Relaxed structures: HfTiN2

Films of HfTiN2 with (100) faces were cut to different thicknesses. Each has the bulk's composition, and bare surfaces. Indices refer to the conventional cell of the ordered crystal (P4/nmm). On the cubic axes of the simpler crystal in which Ti and Hf aren't told apart, (100) is of the type {110}. The in-plane lattice was held at the bulk's, and all atoms relaxed.

HfTiN2 (P4/nmm), relaxed in PBE (VASP):
{"group": "P4/nmm", "origin": 2, "cell": {"a": 3.125, "c": 8.832}, "sites": [["Hf", "2c", 0.25, 0.25, 0.1363], ["N", "2c", 0.25, 0.25, 0.38], ["N", "2c", 0.25, 0.25, 0.8719], ["Ti", "2c", 0.25, 0.25, 0.6135]]}
